Relaxed structures: NbIr3

In NbIr3, every Ir atom was replaced by Co, Zn or Cd. Each began in the structure of NbIr3, and the atoms and the lattice relaxed within its symmetry.

NbIr3 (Pm-3m), relaxed in rVV10 (Quantum ESPRESSO):
{"group": "Pm-3m", "cell": {"a": 3.951}, "sites": [["Ir", "3c", 0, 0.5, 0.5], ["Nb", "1a", 0, 0, 0]]}

NbIr3 (Pm-3m), relaxed in mBEEF (VASP):
{"group": "Pm-3m", "cell": {"a": 3.852}, "sites": [["Ir", "3c", 0, 0.5, 0.5], ["Nb", "1a", 0, 0, 0]]}

NbIr3 (Pm-3m), relaxed in HISS (our DFT code):
{"group": "Pm-3m", "cell": {"a": 3.868}, "sites": [["Ir", "3c", 0, 0.5, 0.5], ["Nb", "1a", 0, 0, 0]]}

NbCo3 (Pm-3m), relaxed in rVV10 (Quantum ESPRESSO):
{"group": "Pm-3m", "cell": {"a": 3.654}, "sites": [["Co", "3c", 0, 0.5, 0.5], ["Nb", "1a", 0, 0, 0]]}

NbCo3 (Pm-3m), relaxed in mBEEF (VASP):
{"group": "Pm-3m", "cell": {"a": 3.579}, "sites": [["Co", "3c", 0, 0.5, 0.5], ["Nb", "1a", 0, 0, 0]]}

NbCo3 (Pm-3m), relaxed in SCAN (GPAW):
{"group": "Pm-3m", "cell": {"a": 3.592}, "sites": [["Co", "3c", 0, 0.5, 0.5], ["Nb", "1a", 0, 0, 0]]}

NbCo3 (Pm-3m), relaxed in HISS (our DFT code):
{"group": "Pm-3m", "cell": {"a": 3.564}, "sites": [["Co", "3c", 0, 0.5, 0.5], ["Nb", "1a", 0, 0, 0]]}

NbCo3 (Pm-3m), relaxed in LDA (SIESTA):
{"group": "Pm-3m", "cell": {"a": 3.561}, "sites": [["Co", "3c", 0, 0.5, 0.5], ["Nb", "1a", 0, 0, 0]]}

NbZn3 (Pm-3m), relaxed in r2SCAN (our DFT code):
{"group": "Pm-3m", "cell": {"a": 3.901}, "sites": [["Nb", "1a", 0, 0, 0], ["Zn", "3c", 0, 0.5, 0.5]]}

NbZn3 (Pm-3m), relaxed in rVV10 (Quantum ESPRESSO):
{"group": "Pm-3m", "cell": {"a": 3.956}, "sites": [["Nb", "1a", 0, 0, 0], ["Zn", "3c", 0, 0.5, 0.5]]}

NbZn3 (Pm-3m), relaxed in mBEEF (VASP):
{"group": "Pm-3m", "cell": {"a": 3.876}, "sites": [["Nb", "1a", 0, 0, 0], ["Zn", "3c", 0, 0.5, 0.5]]}

NbZn3 (Pm-3m), relaxed in SCAN (GPAW):
{"group": "Pm-3m", "cell": {"a": 3.881}, "sites": [["Nb", "1a", 0, 0, 0], ["Zn", "3c", 0, 0.5, 0.5]]}

NbZn3 (Pm-3m), relaxed in HSE06 (our DFT code):
{"group": "Pm-3m", "cell": {"a": 3.926}, "sites": [["Nb", "1a", 0, 0, 0], ["Zn", "3c", 0, 0.5, 0.5]]}

NbZn3 (Pm-3m), relaxed in HISS (our DFT code):
{"group": "Pm-3m", "cell": {"a": 3.912}, "sites": [["Nb", "1a", 0, 0, 0], ["Zn", "3c", 0, 0.5, 0.5]]}

NbZn3 (Pm-3m), relaxed in LDA (SIESTA):
{"group": "Pm-3m", "cell": {"a": 3.817}, "sites": [["Nb", "1a", 0, 0, 0], ["Zn", "3c", 0, 0.5, 0.5]]}

NbCd3 (Pm-3m), relaxed in rVV10 (Quantum ESPRESSO):
{"group": "Pm-3m", "cell": {"a": 4.311}, "sites": [["Cd", "3c", 0, 0.5, 0.5], ["Nb", "1a", 0, 0, 0]]}

NbCd3 (Pm-3m), relaxed in mBEEF (VASP):
{"group": "Pm-3m", "cell": {"a": 4.265}, "sites": [["Cd", "3c", 0, 0.5, 0.5], ["Nb", "1a", 0, 0, 0]]}

NbCd3 (Pm-3m), relaxed in SCAN (GPAW):
{"group": "Pm-3m", "cell": {"a": 4.246}, "sites": [["Cd", "3c", 0, 0.5, 0.5], ["Nb", "1a", 0, 0, 0]]}

NbCd3 (Pm-3m), relaxed in HISS (our DFT code):
{"group": "Pm-3m", "cell": {"a": 4.267}, "sites": [["Cd", "3c", 0, 0.5, 0.5], ["Nb", "1a", 0, 0, 0]]}

NbCd3 (Pm-3m), held on the lattice of NbIr3, relaxed in r2SCAN (our DFT code):
{"group": "Pm-3m", "cell": {"a": 3.899}, "sites": [["Cd", "3c", 0, 0.5, 0.5], ["Nb", "1a", 0, 0, 0]]}

NbCd3 (Pm-3m), held on the lattice of NbIr3, relaxed in PBEsol (our DFT code):
{"group": "Pm-3m", "cell": {"a": 3.881}, "sites": [["Cd", "3c", 0, 0.5, 0.5], ["Nb", "1a", 0, 0, 0]]}

NbCd3 (Pm-3m), held on the lattice of NbIr3, relaxed in rVV10 (Quantum ESPRESSO):
{"group": "Pm-3m", "cell": {"a": 3.951}, "sites": [["Cd", "3c", 0, 0.5, 0.5], ["Nb", "1a", 0, 0, 0]]}

NbCd3 (Pm-3m), held on the lattice of NbIr3, relaxed in mBEEF (VASP):
{"group": "Pm-3m", "cell": {"a": 3.852}, "sites": [["Cd", "3c", 0, 0.5, 0.5], ["Nb", "1a", 0, 0, 0]]}

NbCd3 (Pm-3m), held on the lattice of NbIr3, relaxed in SCAN (GPAW):
{"group": "Pm-3m", "cell": {"a": 3.864}, "sites": [["Cd", "3c", 0, 0.5, 0.5], ["Nb", "1a", 0, 0, 0]]}

NbCd3 (Pm-3m), held on the lattice of NbIr3, relaxed in HSE06 (our DFT code):
{"group": "Pm-3m", "cell": {"a": 3.88}, "sites": [["Cd", "3c", 0, 0.5, 0.5], ["Nb", "1a", 0, 0, 0]]}

NbCd3 (Pm-3m), held on the lattice of NbIr3, relaxed in HISS (our DFT code):
{"group": "Pm-3m", "cell": {"a": 3.868}, "sites": [["Cd", "3c", 0, 0.5, 0.5], ["Nb", "1a", 0, 0, 0]]}

NbCd3 (Pm-3m), held on the lattice of NbIr3, relaxed in LDA (SIESTA):
{"group": "Pm-3m", "cell": {"a": 3.862}, "sites": [["Cd", "3c", 0, 0.5, 0.5], ["Nb", "1a", 0, 0, 0]]}
